Monoclinic C8H6Te2 from first principles

This crystal was derived from C8H6S2 (P21/c) by replacing S by Te.

We optimised the atoms and lattice with plane-wave HSE06+D3 in VASP, keeping the symmetry. For comparison we relaxed it with r2SCAN+D3(BJ) (our DFT code).

Computing times, on virtual CPUs of a shared AMD EPYC server
Method | k-points | One run
HSE06+D3 (VASP) | 2×3×2 | not given
r2SCAN+D3(BJ) (our DFT code) | 3×4×3 | 86 s on 1 CPU
r2SCAN+D4 (our DFT code) | 3×4×3 | 35 s on 1 CPU
TASK (VASP) | 3×4×3 | not given
DD-r2SCANH (our DFT code) | 2×2×2 | 60 s on 2 CPUs
One run is the wall time to compute the 32-atom cell from scratch, at fixed geometry with those k-points, plus any analysis of its bands, orbitals and charges, which differs between methods. One run of DD-r2SCANH (our DFT code) leaves out the run for its permittivity. Semilocal runs correct the energies, forces and stresses of HSE06+D3 (VASP) for a coarse k-mesh, and a single run's time leaves them out.

The cell's proportions changed by 30% as it relaxed. Spin-orbit coupling is left out of the properties listed below, though the crystal holds Te. The formation energy's elemental references include diamond-cubic C. HSE06+D3 (VASP): In tests on layered crystals, this functional mostly had a layer's own lattice within 1%, but put the layers 2 to 3% too far apart. The HSE06+D3 k-mesh is coarse, which can put its gap about 0.05 eV off.

data_C8H6Te2
_symmetry_space_group_name_H-M 'P21/c'
_symmetry_Int_Tables_number 14
_cell_length_a 9.712
_cell_length_b 5.985
_cell_length_c 8.292
_cell_angle_alpha 90
_cell_angle_beta 111.32
_cell_angle_gamma 90
loop_
_atom_site_label
_atom_site_fract_x
_atom_site_fract_y
_atom_site_fract_z
H1 0.0928 0.2978 0.3748
H2 0.3702 0.2787 0.4792
H3 0.5051 0.0427 0.3117
C1 0.0783 0.4908 0.0211
C2 0.1521 0.1669 0.4639
C3 0.3089 0.3433 0.0231
C4 0.6226 0.0108 0.3659
Te1 0.2289 0.7106 0.188

Property | Method and value
Band gap (eV) | HSE06+D3 gives 2.81, r2SCAN+D3(BJ) gives 2.11
Formation energy (eV/atom) | r2SCAN+D3(BJ) gives 0.177
Volume per atom (Å³) | HSE06+D3 gives 14.03, r2SCAN+D3(BJ) gives 13.42

In HSE06+D3 the gap is nearly direct. The hybrid DD-r2SCANH in our DFT code disagrees on the band gap, giving 3.74 eV. The machine-learned potential MACE-MPA-0+D3(BJ) has no result, as it relaxes the parent to another structure.

At 0 K, rVV10 in our DFT code finds no imaginary vibration at the zone centre. In r2SCAN+D3(BJ) it is unstable against its elements.